Relaxed structures: VFeRhPt

Hydrostatic pressure was applied to VFeRhPt. The atoms and the lattice relaxed at each pressure.

VFeRhPt (Pmmm), spin-polarized, relaxed in LDA (GPAW) (doubtful):
{"group": "Pmmm", "cell": {"a": 3.663, "b": 3.695, "c": 3.756}, "sites": [["Fe", "1g", 0, 0.5, 0.5], ["Pt", "1d", 0.5, 0, 0.5], ["Rh", "1f", 0.5, 0.5, 0], ["V", "1a", 0, 0, 0]]}

VFeRhPt (Pmmm), spin-polarized, relaxed in LAK (VASP) (doubtful):
{"group": "Pmmm", "cell": {"a": 3.727, "b": 3.888, "c": 3.97}, "sites": [["Fe", "1g", 0, 0.5, 0.5], ["Pt", "1d", 0.5, 0, 0.5], ["Rh", "1f", 0.5, 0.5, 0], ["V", "1a", 0, 0, 0]]}

VFeRhPt (Pmmm), at 3 GPa, spin-polarized, relaxed in PBEsol (VASP) (doubtful):
{"group": "Pmmm", "cell": {"a": 3.673, "b": 3.725, "c": 3.792}, "sites": [["Fe", "1g", 0, 0.5, 0.5], ["Pt", "1d", 0.5, 0, 0.5], ["Rh", "1f", 0.5, 0.5, 0], ["V", "1a", 0, 0, 0]]}

VFeRhPt (Pmmm), at 3 GPa, spin-polarized, relaxed in LAK (VASP) (doubtful):
{"group": "Pmmm", "cell": {"a": 3.709, "b": 3.869, "c": 3.946}, "sites": [["Fe", "1g", 0, 0.5, 0.5], ["Pt", "1d", 0.5, 0, 0.5], ["Rh", "1f", 0.5, 0.5, 0], ["V", "1a", 0, 0, 0]]}

VFeRhPt (Pmmm), at 6 GPa, spin-polarized, relaxed in PBEsol (VASP) (doubtful):
{"group": "Pmmm", "cell": {"a": 3.66, "b": 3.711, "c": 3.776}, "sites": [["Fe", "1g", 0, 0.5, 0.5], ["Pt", "1d", 0.5, 0, 0.5], ["Rh", "1f", 0.5, 0.5, 0], ["V", "1a", 0, 0, 0]]}

VFeRhPt (Pmmm), at 6 GPa, spin-polarized, relaxed in LAK (VASP) (doubtful):
{"group": "Pmmm", "cell": {"a": 3.692, "b": 3.851, "c": 3.923}, "sites": [["Fe", "1g", 0, 0.5, 0.5], ["Pt", "1d", 0.5, 0, 0.5], ["Rh", "1f", 0.5, 0.5, 0], ["V", "1a", 0, 0, 0]]}

VFeRhPt (Pmmm), at 12 GPa, spin-polarized, relaxed in PBEsol (VASP) (doubtful):
{"group": "Pmmm", "cell": {"a": 3.636, "b": 3.684, "c": 3.747}, "sites": [["Fe", "1g", 0, 0.5, 0.5], ["Pt", "1d", 0.5, 0, 0.5], ["Rh", "1f", 0.5, 0.5, 0], ["V", "1a", 0, 0, 0]]}

VFeRhPt (Pmmm), at 12 GPa, spin-polarized, relaxed in LDA (GPAW) (doubtful):
{"group": "Pmmm", "cell": {"a": 3.606, "b": 3.629, "c": 3.669}, "sites": [["Fe", "1d", 0.5, 0, 0.5], ["Pt", "1g", 0, 0.5, 0.5], ["Rh", "1f", 0.5, 0.5, 0], ["V", "1a", 0, 0, 0]]}

VFeRhPt (Pmmm), at 12 GPa, spin-polarized, relaxed in LAK (VASP) (doubtful):
{"group": "Pmmm", "cell": {"a": 3.664, "b": 3.816, "c": 3.883}, "sites": [["Fe", "1g", 0, 0.5, 0.5], ["Pt", "1d", 0.5, 0, 0.5], ["Rh", "1f", 0.5, 0.5, 0], ["V", "1a", 0, 0, 0]]}
